Monoclinic Cs4Sn2BrCl3I4 from first principles

This crystal was built from Cs2SnCl2I2 (I4/mmm) by replacing 25% of the Cl by Br in an ordered pattern.

HSE06: hybrid DFT (VASP), gave the structure
r2SCAN: meta-GGA DFT (VASP), relaxed for itself
PET-OMAD-S+D3(BJ): machine-learned potential, relaxed for itself

Computing times, on virtual CPUs of a shared Intel Xeon server
Method | k-points | One run
HSE06 (VASP) | 2×2×2 | 5 min on 12 CPUs
r2SCAN (VASP) | 4×4×4 | 3.4 min on 12 CPUs
TM (VASP) | 4×4×4 | 31 min on 6 CPUs
B1WC (VASP) | 2×2×2 | 2.7 min on 12 CPUs
PET-OMAD-S+D3(BJ) | n/a | under 1 s on 1 CPU
One run is the wall time to compute the 14-atom cell from scratch, at fixed geometry with those k-points, plus any analysis of its bands, orbitals and charges, which differs between methods. Semilocal runs correct the energies, forces and stresses of HSE06 (VASP) for a coarse k-mesh, and a single run's time leaves them out.

Spin-orbit coupling is left out of the properties listed below, though the crystal holds I. The formation energy's elemental references include the Br2 molecule and the I2 molecule. The HSE06 k-mesh is coarse, which can put its gap about 0.05 eV off.

Property | HSE06 | r2SCAN | PET-OMAD-S+D3(BJ)
Band gap (eV) | 2.06 | 1.65 | n/a
Formation energy (eV/atom) | −1.473 | −1.609 | −1.595
Volume per atom (Å³) | 44.78 | 43.93 | 39.54
Bulk modulus (GPa) | n/a | n/a | 18
Harmonic-mean electron mass (m_e) | n/a | 0.250 | n/a
Harmonic-mean hole mass (m_e) | n/a | 0.26 | n/a

In HSE06 the gap is direct in this ordered cell; the valence edge is mainly Sn s, Cl p and I p; the conduction edge is mainly Sn p. Local-orbital LDA in the program SIESTA disagrees on the band gap, giving 1.07 eV.

At 0 K, PET-OMAD-S+D3(BJ) finds no imaginary vibration in a supercell of 56 atoms.

The crystal is monoclinic, C2/m (No. 12), with a = 8.050 Å, b = 19.354 Å, c = 8.050 Å, β = 91.3°. Its sites are Br 2b (0, 1/2, 0); Cl 2c (0, 0, 1/2), 2d (0, 1/2, 1/2), 2a (0, 0, 0); Sn 4i (0.245, 0, 0.255); I 8j (0.247, 0.1642, 0.252); Cs 8j (0.251, 0.3673, 0.251).